Crystal record: Tl4Se3S (Fmm2)

Tl4Se3S was built from TlSe (I4/mcm) by replacing 25% of the Se by S in an ordered pattern.

Structure relaxed by r2SCAN in our DFT code. Also run on that structure: the hybrid HSE06 (VASP). Relaxed separately: PBEsol (our DFT code) and the machine-learned potential PET-OMat-S.

Computing times, on virtual CPUs of a shared Intel Xeon (Granite Rapids) server
Method | k-points | One run
r2SCAN (our DFT code) | 5×5×5 | 4.1 min on 1 CPU
r2SCAN (VASP) | 5×5×5 | not given
PBEsol (our DFT code) | 5×5×5 | 2.3 min on 1 CPU
LAK (VASP) | 5×5×5 | not given
HSE06 (VASP) | 3×3×3 | not given
PET-OMat-S | n/a | under 1 s on 1 CPU
One run is the wall time to compute the 8-atom cell from scratch, at fixed geometry with those k-points, plus any analysis of its bands, orbitals and charges, which differs between methods.

Spin-orbit coupling is left out of the properties listed below, though the crystal holds Tl. The formation energy's elemental references include the S8 molecule.

data_Tl4Se3S
_symmetry_space_group_name_H-M 'Fmm2'
_symmetry_Int_Tables_number 42
_cell_length_a 7.038
_cell_length_b 11.411
_cell_length_c 11.465
_cell_angle_alpha 90
_cell_angle_beta 90
_cell_angle_gamma 90
loop_
_atom_site_label
_atom_site_fract_x
_atom_site_fract_y
_atom_site_fract_z
S1 0 0 0.831
Se1 0 0.1777 0.4989
Se2 0 0 0.1773
Tl1 0.25 0.25 0.2494
Tl2 0.2525 0 0.4975

Band gap (eV): r2SCAN gives 0.46, HSE06 gives 0.84, PBEsol gives 0.00
Formation energy (eV/atom): r2SCAN gives −0.365, PBEsol gives −0.238, PET-OMat-S gives −0.268
Volume per atom (Å³): r2SCAN gives 28.77, PBEsol gives 27.06, PET-OMat-S gives 29.77
Harmonic-mean electron mass (m_e): r2SCAN gives 0.244
Harmonic-mean hole mass (m_e): r2SCAN gives 0.49

In r2SCAN the gap is indirect; the valence edge is mainly Se p and Tl s; the conduction edge is mainly Tl s and Se p.

At 0 K, PBEsol finds a vibration that is very soft or unstable.